Relaxed structures: Au2In2BiSb

Biaxial strain was applied to Au2In2BiSb in the (001) plane. Positive strain is tensile. The atoms and the rest of the lattice relaxed, so that the only stress is the imposed one.

Au2In2BiSb (P-4m2), relaxed in LDA (VASP):
{"group": "P-4m2", "cell": {"a": 4.707, "c": 6.665}, "sites": [["Au", "2g", 0, 0.5, 0.2695], ["Bi", "1b", 0.5, 0.5, 0], ["In", "1c", 0.5, 0.5, 0.5], ["In", "1d", 0, 0, 0.5], ["Sb", "1a", 0, 0, 0]]}

Au2In2BiSb (P-4m2), relaxed in r2SCAN+SOC (our DFT code):
{"group": "P-4m2", "cell": {"a": 4.771, "c": 6.791}, "sites": [["Au", "2g", 0, 0.5, 0.2747], ["Bi", "1b", 0.5, 0.5, 0], ["In", "1c", 0.5, 0.5, 0.5], ["In", "1d", 0, 0, 0.5], ["Sb", "1a", 0, 0, 0]]}

Au2In2BiSb (P-4m2), relaxed in SCAN+rVV10 (VASP):
{"group": "P-4m2", "cell": {"a": 4.721, "c": 6.667}, "sites": [["Au", "2g", 0, 0.5, 0.2727], ["Bi", "1b", 0.5, 0.5, 0], ["In", "1c", 0.5, 0.5, 0.5], ["In", "1d", 0, 0, 0.5], ["Sb", "1a", 0, 0, 0]]}

Au2In2BiSb (P-4m2), relaxed in HSE06 (our DFT code):
{"group": "P-4m2", "cell": {"a": 4.77, "c": 6.78}, "sites": [["Au", "2g", 0, 0.5, 0.2683], ["Bi", "1b", 0.5, 0.5, 0], ["In", "1c", 0.5, 0.5, 0.5], ["In", "1d", 0, 0, 0.5], ["Sb", "1a", 0, 0, 0]]}

Au2In2BiSb (P-4m2), +1% biaxial strain in the (001) plane, relaxed in r2SCAN (our DFT code):
{"group": "P-4m2", "cell": {"a": 4.827, "c": 6.688}, "sites": [["Au", "2g", 0, 0.5, 0.2728], ["Bi", "1b", 0.5, 0.5, 0], ["In", "1c", 0.5, 0.5, 0.5], ["In", "1d", 0, 0, 0.5], ["Sb", "1a", 0, 0, 0]]}

Au2In2BiSb (P-4m2), +1% biaxial strain in the (001) plane, relaxed in PBEsol (our DFT code):
{"group": "P-4m2", "cell": {"a": 4.788, "c": 6.643}, "sites": [["Au", "2g", 0, 0.5, 0.2681], ["Bi", "1b", 0.5, 0.5, 0], ["In", "1c", 0.5, 0.5, 0.5], ["In", "1d", 0, 0, 0.5], ["Sb", "1a", 0, 0, 0]]}

Au2In2BiSb (P-4m2), +1% biaxial strain in the (001) plane, relaxed in r2SCAN+SOC (our DFT code):
{"group": "P-4m2", "cell": {"a": 4.819, "c": 6.712}, "sites": [["Au", "2g", 0, 0.5, 0.2752], ["Bi", "1b", 0.5, 0.5, 0], ["In", "1c", 0.5, 0.5, 0.5], ["In", "1d", 0, 0, 0.5], ["Sb", "1a", 0, 0, 0]]}

Au2In2BiSb (P-4m2), +1% biaxial strain in the (001) plane, relaxed in SCAN+rVV10 (VASP):
{"group": "P-4m2", "cell": {"a": 4.77, "c": 6.583}, "sites": [["Au", "2g", 0, 0.5, 0.2727], ["Bi", "1b", 0.5, 0.5, 0], ["In", "1c", 0.5, 0.5, 0.5], ["In", "1d", 0, 0, 0.5], ["Sb", "1a", 0, 0, 0]]}

Au2In2BiSb (P-4m2), +1% biaxial strain in the (001) plane, relaxed in HSE06 (our DFT code):
{"group": "P-4m2", "cell": {"a": 4.818, "c": 6.701}, "sites": [["Au", "2g", 0, 0.5, 0.2687], ["Bi", "1b", 0.5, 0.5, 0], ["In", "1c", 0.5, 0.5, 0.5], ["In", "1d", 0, 0, 0.5], ["Sb", "1a", 0, 0, 0]]}

Au2In2BiSb (P-4m2), +2% biaxial strain in the (001) plane, relaxed in r2SCAN (our DFT code):
{"group": "P-4m2", "cell": {"a": 4.874, "c": 6.613}, "sites": [["Au", "2g", 0, 0.5, 0.2733], ["Bi", "1b", 0.5, 0.5, 0], ["In", "1c", 0.5, 0.5, 0.5], ["In", "1d", 0, 0, 0.5], ["Sb", "1a", 0, 0, 0]]}

Au2In2BiSb (P-4m2), +2% biaxial strain in the (001) plane, relaxed in PBEsol (our DFT code):
{"group": "P-4m2", "cell": {"a": 4.836, "c": 6.57}, "sites": [["Au", "2g", 0, 0.5, 0.2682], ["Bi", "1b", 0.5, 0.5, 0], ["In", "1c", 0.5, 0.5, 0.5], ["In", "1d", 0, 0, 0.5], ["Sb", "1a", 0, 0, 0]]}

Au2In2BiSb (P-4m2), +2% biaxial strain in the (001) plane, relaxed in r2SCAN+SOC (our DFT code):
{"group": "P-4m2", "cell": {"a": 4.867, "c": 6.633}, "sites": [["Au", "2g", 0, 0.5, 0.2757], ["Bi", "1b", 0.5, 0.5, 0], ["In", "1c", 0.5, 0.5, 0.5], ["In", "1d", 0, 0, 0.5], ["Sb", "1a", 0, 0, 0]]}

Au2In2BiSb (P-4m2), +2% biaxial strain in the (001) plane, relaxed in SCAN+rVV10 (VASP):
{"group": "P-4m2", "cell": {"a": 4.817, "c": 6.511}, "sites": [["Au", "2g", 0, 0.5, 0.2733], ["Bi", "1b", 0.5, 0.5, 0], ["In", "1c", 0.5, 0.5, 0.5], ["In", "1d", 0, 0, 0.5], ["Sb", "1a", 0, 0, 0]]}

Au2In2BiSb (P-4m2), +2% biaxial strain in the (001) plane, relaxed in HSE06 (our DFT code):
{"group": "P-4m2", "cell": {"a": 4.866, "c": 6.615}, "sites": [["Au", "2g", 0, 0.5, 0.2686], ["Bi", "1b", 0.5, 0.5, 0], ["In", "1c", 0.5, 0.5, 0.5], ["In", "1d", 0, 0, 0.5], ["Sb", "1a", 0, 0, 0]]}

Au2In2BiSb (P-4m2), +3% biaxial strain in the (001) plane, relaxed in r2SCAN (our DFT code):
{"group": "P-4m2", "cell": {"a": 4.922, "c": 6.543}, "sites": [["Au", "2g", 0, 0.5, 0.2739], ["Bi", "1b", 0.5, 0.5, 0], ["In", "1c", 0.5, 0.5, 0.5], ["In", "1d", 0, 0, 0.5], ["Sb", "1a", 0, 0, 0]]}

Au2In2BiSb (P-4m2), +3% biaxial strain in the (001) plane, relaxed in PBEsol (our DFT code):
{"group": "P-4m2", "cell": {"a": 4.883, "c": 6.501}, "sites": [["Au", "2g", 0, 0.5, 0.2682], ["Bi", "1b", 0.5, 0.5, 0], ["In", "1c", 0.5, 0.5, 0.5], ["In", "1d", 0, 0, 0.5], ["Sb", "1a", 0, 0, 0]]}

Au2In2BiSb (P-4m2), +3% biaxial strain in the (001) plane, relaxed in LDA (VASP):
{"group": "P-4m2", "cell": {"a": 4.848, "c": 6.442}, "sites": [["Au", "2g", 0, 0.5, 0.2701], ["Bi", "1b", 0.5, 0.5, 0], ["In", "1c", 0.5, 0.5, 0.5], ["In", "1d", 0, 0, 0.5], ["Sb", "1a", 0, 0, 0]]}

Au2In2BiSb (P-4m2), +3% biaxial strain in the (001) plane, relaxed in r2SCAN+SOC (our DFT code):
{"group": "P-4m2", "cell": {"a": 4.915, "c": 6.554}, "sites": [["Au", "2g", 0, 0.5, 0.2761], ["Bi", "1b", 0.5, 0.5, 0], ["In", "1c", 0.5, 0.5, 0.5], ["In", "1d", 0, 0, 0.5], ["Sb", "1a", 0, 0, 0]]}

Au2In2BiSb (P-4m2), +3% biaxial strain in the (001) plane, relaxed in SCAN+rVV10 (VASP):
{"group": "P-4m2", "cell": {"a": 4.864, "c": 6.448}, "sites": [["Au", "2g", 0, 0.5, 0.274], ["Bi", "1b", 0.5, 0.5, 0], ["In", "1c", 0.5, 0.5, 0.5], ["In", "1d", 0, 0, 0.5], ["Sb", "1a", 0, 0, 0]]}

Au2In2BiSb (P-4m2), +3% biaxial strain in the (001) plane, relaxed in HSE06 (our DFT code):
{"group": "P-4m2", "cell": {"a": 4.914, "c": 6.525}, "sites": [["Au", "2g", 0, 0.5, 0.268], ["Bi", "1b", 0.5, 0.5, 0], ["In", "1c", 0.5, 0.5, 0.5], ["In", "1d", 0, 0, 0.5], ["Sb", "1a", 0, 0, 0]]}

Au2In2BiSb (P-4m2), +3% biaxial strain in the (001) plane, other dimensions held, relaxed in r2SCAN (our DFT code):
{"group": "P-4m2", "cell": {"a": 4.922, "c": 6.767}, "sites": [["Au", "2g", 0, 0.5, 0.2739], ["Bi", "1b", 0.5, 0.5, 0], ["In", "1c", 0.5, 0.5, 0.5], ["In", "1d", 0, 0, 0.5], ["Sb", "1a", 0, 0, 0]]}

Au2In2BiSb (P-4m2), +3% biaxial strain in the (001) plane, other dimensions held, relaxed in PBEsol (our DFT code):
{"group": "P-4m2", "cell": {"a": 4.883, "c": 6.72}, "sites": [["Au", "2g", 0, 0.5, 0.2677], ["Bi", "1b", 0.5, 0.5, 0], ["In", "1c", 0.5, 0.5, 0.5], ["In", "1d", 0, 0, 0.5], ["Sb", "1a", 0, 0, 0]]}

Au2In2BiSb (P-4m2), +3% biaxial strain in the (001) plane, other dimensions held, relaxed in r2SCAN+SOC (our DFT code):
{"group": "P-4m2", "cell": {"a": 4.915, "c": 6.791}, "sites": [["Au", "2g", 0, 0.5, 0.2779], ["Bi", "1b", 0.5, 0.5, 0], ["In", "1c", 0.5, 0.5, 0.5], ["In", "1d", 0, 0, 0.5], ["Sb", "1a", 0, 0, 0]]}

Au2In2BiSb (P-4m2), +3% biaxial strain in the (001) plane, other dimensions held, relaxed in SCAN+rVV10 (VASP):
{"group": "P-4m2", "cell": {"a": 4.864, "c": 6.665}, "sites": [["Au", "2g", 0, 0.5, 0.2747], ["Bi", "1b", 0.5, 0.5, 0], ["In", "1c", 0.5, 0.5, 0.5], ["In", "1d", 0, 0, 0.5], ["Sb", "1a", 0, 0, 0]]}

Au2In2BiSb (P-4m2), +3% biaxial strain in the (001) plane, other dimensions held, relaxed in HSE06 (our DFT code):
{"group": "P-4m2", "cell": {"a": 4.914, "c": 6.777}, "sites": [["Au", "2g", 0, 0.5, 0.2685], ["Bi", "1b", 0.5, 0.5, 0], ["In", "1c", 0.5, 0.5, 0.5], ["In", "1d", 0, 0, 0.5], ["Sb", "1a", 0, 0, 0]]}
